Relaxed structures: Pt4NbV3

In Pt4NbV3, every V atom was replaced by Ta or W. Each began in the structure of Pt4NbV3, and the atoms and the lattice relaxed within its symmetry.

Pt4NbV3 (I4/mmm), relaxed in r2SCAN+D3(BJ) (our DFT code):
{"group": "I4/mmm", "cell": {"a": 5.401, "c": 7.878}, "sites": [["Nb", "2a", 0, 0, 0], ["Pt", "8f", 0.25, 0.25, 0.25], ["V", "2b", 0, 0, 0.5], ["V", "4c", 0, 0.5, 0]]}

Pt4NbV3 (I4/mmm), relaxed in HSE12 (our DFT code):
{"group": "I4/mmm", "cell": {"a": 5.394, "c": 7.915}, "sites": [["Nb", "2a", 0, 0, 0], ["Pt", "8f", 0.25, 0.25, 0.25], ["V", "2b", 0, 0, 0.5], ["V", "4c", 0, 0.5, 0]]}

Pt4Ta3Nb (I4/mmm), relaxed in PBEsol (our DFT code):
{"group": "I4/mmm", "cell": {"a": 5.581, "c": 8.154}, "sites": [["Nb", "2a", 0, 0, 0], ["Pt", "8f", 0.25, 0.25, 0.25], ["Ta", "2b", 0, 0, 0.5], ["Ta", "4c", 0, 0.5, 0]]}

Pt4Ta3Nb (I4/mmm), relaxed in optPBE-vdW (VASP):
{"group": "I4/mmm", "cell": {"a": 5.669, "c": 8.255}, "sites": [["Nb", "2a", 0, 0, 0], ["Pt", "8f", 0.25, 0.25, 0.25], ["Ta", "2b", 0, 0, 0.5], ["Ta", "4c", 0, 0.5, 0]]}

Pt4Ta3Nb (I4/mmm), relaxed in r2SCAN+D3(BJ) (our DFT code):
{"group": "I4/mmm", "cell": {"a": 5.582, "c": 8.178}, "sites": [["Nb", "2a", 0, 0, 0], ["Pt", "8f", 0.25, 0.25, 0.25], ["Ta", "2b", 0, 0, 0.5], ["Ta", "4c", 0, 0.5, 0]]}

Pt4Ta3Nb (I4/mmm), relaxed in HSE06 (our DFT code):
{"group": "I4/mmm", "cell": {"a": 5.579, "c": 8.227}, "sites": [["Nb", "2a", 0, 0, 0], ["Pt", "8f", 0.25, 0.25, 0.25], ["Ta", "2b", 0, 0, 0.5], ["Ta", "4c", 0, 0.5, 0]]}

Pt4NbW3 (I4/mmm), relaxed in PBEsol (our DFT code):
{"group": "I4/mmm", "cell": {"a": 5.452, "c": 8.211}, "sites": [["Nb", "2a", 0, 0, 0], ["Pt", "8f", 0.25, 0.25, 0.25], ["W", "2b", 0, 0, 0.5], ["W", "4c", 0, 0.5, 0]]}

Pt4NbW3 (I4/mmm), relaxed in optPBE-vdW (VASP):
{"group": "I4/mmm", "cell": {"a": 5.535, "c": 8.315}, "sites": [["Nb", "2a", 0, 0, 0], ["Pt", "8f", 0.25, 0.25, 0.25], ["W", "2b", 0, 0, 0.5], ["W", "4c", 0, 0.5, 0]]}

Pt4NbW3 (I4/mmm), relaxed in r2SCAN+D3(BJ) (our DFT code):
{"group": "I4/mmm", "cell": {"a": 5.445, "c": 8.255}, "sites": [["Nb", "2a", 0, 0, 0], ["Pt", "8f", 0.25, 0.25, 0.25], ["W", "2b", 0, 0, 0.5], ["W", "4c", 0, 0.5, 0]]}

Pt4NbW3 (I4/mmm), relaxed in HSE12 (our DFT code):
{"group": "I4/mmm", "cell": {"a": 5.409, "c": 8.338}, "sites": [["Nb", "2a", 0, 0, 0], ["Pt", "8f", 0.25, 0.25, 0.25], ["W", "2b", 0, 0, 0.5], ["W", "4c", 0, 0.5, 0]]}

Pt4NbW3 (I4/mmm), relaxed in HSE06 (our DFT code):
{"group": "I4/mmm", "cell": {"a": 5.422, "c": 8.328}, "sites": [["Nb", "2a", 0, 0, 0], ["Pt", "8f", 0.25, 0.25, 0.25], ["W", "2b", 0, 0, 0.5], ["W", "4c", 0, 0.5, 0]]}

Pt4Ta3Nb (I4/mmm), held on the lattice of Pt4NbV3, relaxed in r2SCAN (our DFT code):
{"group": "I4/mmm", "cell": {"a": 5.426, "c": 7.92}, "sites": [["Nb", "2a", 0, 0, 0], ["Pt", "8f", 0.25, 0.25, 0.25], ["Ta", "2b", 0, 0, 0.5], ["Ta", "4c", 0, 0.5, 0]]}

Pt4Ta3Nb (I4/mmm), held on the lattice of Pt4NbV3, relaxed in PBEsol (our DFT code):
{"group": "I4/mmm", "cell": {"a": 5.396, "c": 7.873}, "sites": [["Nb", "2a", 0, 0, 0], ["Pt", "8f", 0.25, 0.25, 0.25], ["Ta", "2b", 0, 0, 0.5], ["Ta", "4c", 0, 0.5, 0]]}

Pt4Ta3Nb (I4/mmm), held on the lattice of Pt4NbV3, relaxed in optPBE-vdW (VASP):
{"group": "I4/mmm", "cell": {"a": 5.48, "c": 7.979}, "sites": [["Nb", "2a", 0, 0, 0], ["Pt", "8f", 0.25, 0.25, 0.25], ["Ta", "2b", 0, 0, 0.5], ["Ta", "4c", 0, 0.5, 0]]}

Pt4Ta3Nb (I4/mmm), held on the lattice of Pt4NbV3, relaxed in r2SCAN+D3(BJ) (our DFT code):
{"group": "I4/mmm", "cell": {"a": 5.402, "c": 7.876}, "sites": [["Nb", "2a", 0, 0, 0], ["Pt", "8f", 0.25, 0.25, 0.25], ["Ta", "2b", 0, 0, 0.5], ["Ta", "4c", 0, 0.5, 0]]}

Pt4Ta3Nb (I4/mmm), held on the lattice of Pt4NbV3, relaxed in HSE06 (our DFT code):
{"group": "I4/mmm", "cell": {"a": 5.399, "c": 7.913}, "sites": [["Nb", "2a", 0, 0, 0], ["Pt", "8f", 0.25, 0.25, 0.25], ["Ta", "2b", 0, 0, 0.5], ["Ta", "4c", 0, 0.5, 0]]}
